Relaxed structures: In4Bi

Films of In4Bi with (001) faces were cut to different thicknesses. Each has the bulk's composition, and bare surfaces. Indices refer to the conventional cell of the ordered crystal (C2/m). On the cubic axes of the simpler crystal in which In and Bi aren't told apart, (001) is of the type {210}. The in-plane lattice was held at the bulk's, and all atoms relaxed.

In4Bi (C2/m), relaxed in PBEsol:
{"group": "C2/m", "cell": {"a": 9.999, "b": 4.678, "c": 7.24, "beta": 127.12}, "sites": [["Bi", "2a", 0, 0, 0], ["In", "4i", 0.0998, 0.5, 0.7914], ["In", "4i", 0.1958, 0, 0.5904]]}

In4Bi (C2/m), relaxed in r2SCAN:
{"group": "C2/m", "cell": {"a": 9.669, "b": 4.678, "c": 7.431, "beta": 122.43}, "sites": [["Bi", "2a", 0, 0, 0], ["In", "4i", 0.0968, 0.5, 0.7847], ["In", "4i", 0.1848, 0, 0.5682]]}

The (001) surface of In4Bi (C2/m), 5.5 Å film, relaxed in PBEsol:
5
Lattice="4.6787 0 0 -2.3393 4.996 0 0 0 17.4583" pbc="T T F"
In 2.339 4 6.806
In 0 2.084 7.311
Bi 2.339 0.249 8.729
In 2.339 3.411 10.147
In 0 1.495 10.652

The (001) surface of In4Bi (C2/m), 5.5 Å film, relaxed in r2SCAN:
5
Lattice="4.6818 0 0 -2.3409 4.8279 0 0 0 17.4583" pbc="T T F"
In 2.341 3.894 6.64
In 0 2.023 7.17
Bi 2.341 0.241 8.729
In 2.341 3.287 10.289
In 0 1.416 10.818

The (001) surface of In4Bi (C2/m), 11.0 Å film, relaxed in PBEsol:
10
Lattice="4.6787 0 0 -2.3393 4.996 0 0 0 22.9433" pbc="T T F"
In 2.339 3.947 6.551
In 0 1.982 7.261
Bi 2.339 0.102 8.612
In 2.339 3.158 9.827
In 0 1.31 10.967
In 0 4.434 11.976
In 2.339 2.586 13.117
Bi 0 0.646 14.332
In 0 3.762 15.682
In 2.339 1.797 16.392

The (001) surface of In4Bi (C2/m), 16.5 Å film, relaxed in PBEsol:
15
Lattice="4.6787 0 0 -2.3393 4.996 0 0 0 28.4284" pbc="T T F"
In 2.339 3.721 6.429
In 0 1.769 7.186
Bi 0 4.934 8.474
In 2.339 2.976 9.687
In 0 1.132 10.831
In 0 4.268 11.863
In 2.339 2.41 13.009
Bi 0 0.499 14.214
In 0 3.583 15.42
In 2.339 1.725 16.565
In 2.339 4.862 17.598
In 0 3.018 18.741
Bi 2.339 1.059 19.954
In 2.339 4.224 21.243
In 0 2.273 21.999
